Relaxed structures: W2Mo4RuIr

In W2Mo4RuIr, a fraction x of the W atoms was replaced by Ta. Every composition used one cell of 8 atoms with 2 of these sites, and the atoms and the lattice relaxed.

W2Mo4RuIr (Pmmm), relaxed in PBEsol (our DFT code):
{"group": "Pmmm", "cell": {"a": 4.924, "b": 4.925, "c": 4.986}, "sites": [["Ir", "1h", 0.5, 0.5, 0.5], ["Mo", "2j", 0.248, 0, 0.5], ["Mo", "2o", 0.5, 0.2488, 0], ["Ru", "1a", 0, 0, 0], ["W", "2r", 0, 0.5, 0.2489]]}

W2Mo4RuIr (Pmmm), relaxed in vdW-DF3-opt1 (Quantum ESPRESSO):
{"group": "Pmmm", "cell": {"a": 4.941, "b": 4.942, "c": 5.0}, "sites": [["Ir", "1h", 0.5, 0.5, 0.5], ["Mo", "2j", 0.248, 0, 0.5], ["Mo", "2o", 0.5, 0.2488, 0], ["Ru", "1a", 0, 0, 0], ["W", "2r", 0, 0.5, 0.2489]]}

W2Mo4RuIr (Pmmm), relaxed in HSE06 (our DFT code):
{"group": "Pmmm", "cell": {"a": 4.926, "b": 4.926, "c": 4.99}, "sites": [["Ir", "1h", 0.5, 0.5, 0.5], ["Mo", "2k", 0.2484, 0.5, 0], ["Mo", "2n", 0, 0.247, 0.5], ["Ru", "1a", 0, 0, 0], ["W", "2s", 0.5, 0, 0.249]]}

W2Mo4RuIr (Pmmm), relaxed in LDA (SIESTA):
{"group": "Pmmm", "cell": {"a": 4.908, "b": 4.908, "c": 4.962}, "sites": [["Ir", "1h", 0.5, 0.5, 0.5], ["Mo", "2k", 0.2493, 0.5, 0], ["Mo", "2n", 0, 0.248, 0.5], ["Ru", "1a", 0, 0, 0], ["W", "2s", 0.5, 0, 0.2491]]}

TaWMo4RuIr (Pmm2), relaxed in PBEsol (our DFT code):
{"group": "Pmm2", "cell": {"a": 4.95, "b": 4.95, "c": 5.012}, "sites": [["Ir", "1d", 0.5, 0.5, 0.5048], ["Mo", "2e", 0.2479, 0, 0.4958], ["Mo", "2h", 0.5, 0.2492, 0.0051], ["Ru", "1a", 0, 0, 0.9939], ["Ta", "1b", 0, 0.5, 0.7504], ["W", "1b", 0, 0.5, 0.2492]]}

TaWMo4RuIr (Pmm2), relaxed in vdW-DF3-opt1 (Quantum ESPRESSO):
{"group": "Pmm2", "cell": {"a": 4.966, "b": 4.967, "c": 5.025}, "sites": [["Ir", "1d", 0.5, 0.5, 0.5061], ["Mo", "2e", 0.248, 0, 0.4953], ["Mo", "2h", 0.5, 0.2493, 0.0056], ["Ru", "1a", 0, 0, 0.9928], ["Ta", "1b", 0, 0.5, 0.7503], ["W", "1b", 0, 0.5, 0.2491]]}

TaWMo4RuIr (Pmm2), relaxed in HSE06 (our DFT code):
{"group": "Pmm2", "cell": {"a": 4.947, "b": 4.95, "c": 5.028}, "sites": [["Ir", "1d", 0.5, 0.5, 0.5084], ["Mo", "2e", 0.2465, 0, 0.4942], ["Mo", "2h", 0.5, 0.2492, 0.0073], ["Ru", "1a", 0, 0, 0.9889], ["Ta", "1b", 0, 0.5, 0.7502], ["W", "1b", 0, 0.5, 0.2495]]}

TaWMo4RuIr (Pmm2), relaxed in LDA (SIESTA):
{"group": "Pmm2", "cell": {"a": 4.929, "b": 4.931, "c": 4.983}, "sites": [["Ir", "1d", 0.5, 0.5, 0.4956], ["Mo", "2f", 0.2496, 0.5, 0.9954], ["Mo", "2g", 0, 0.248, 0.5037], ["Ru", "1a", 0, 0, 0.0053], ["Ta", "1c", 0.5, 0, 0.2498], ["W", "1c", 0.5, 0, 0.751]]}

Ta2Mo4RuIr (Pmmm), relaxed in PBEsol (our DFT code):
{"group": "Pmmm", "cell": {"a": 4.968, "b": 4.97, "c": 5.044}, "sites": [["Ir", "1h", 0.5, 0.5, 0.5], ["Mo", "2k", 0.2497, 0.5, 0], ["Mo", "2n", 0, 0.2482, 0.5], ["Ru", "1a", 0, 0, 0], ["Ta", "2s", 0.5, 0, 0.2496]]}

Ta2Mo4RuIr (Pmmm), relaxed in vdW-DF3-opt1 (Quantum ESPRESSO):
{"group": "Pmmm", "cell": {"a": 4.985, "b": 4.986, "c": 5.057}, "sites": [["Ir", "1h", 0.5, 0.5, 0.5], ["Mo", "2k", 0.2497, 0.5, 0], ["Mo", "2n", 0, 0.2482, 0.5], ["Ru", "1a", 0, 0, 0], ["Ta", "2s", 0.5, 0, 0.2496]]}

Ta2Mo4RuIr (Pmmm), relaxed in HSE06 (our DFT code):
{"group": "Pmmm", "cell": {"a": 4.967, "b": 4.97, "c": 5.068}, "sites": [["Ir", "1h", 0.5, 0.5, 0.5], ["Mo", "2j", 0.2468, 0, 0.5], ["Mo", "2o", 0.5, 0.2507, 0], ["Ru", "1a", 0, 0, 0], ["Ta", "2r", 0, 0.5, 0.2496]]}

Ta2Mo4RuIr (Pmmm), relaxed in LDA (SIESTA):
{"group": "Pmmm", "cell": {"a": 4.947, "b": 4.949, "c": 5.01}, "sites": [["Ir", "1h", 0.5, 0.5, 0.5], ["Mo", "2k", 0.25, 0.5, 0], ["Mo", "2n", 0, 0.2481, 0.5], ["Ru", "1a", 0, 0, 0], ["Ta", "2s", 0.5, 0, 0.2497]]}
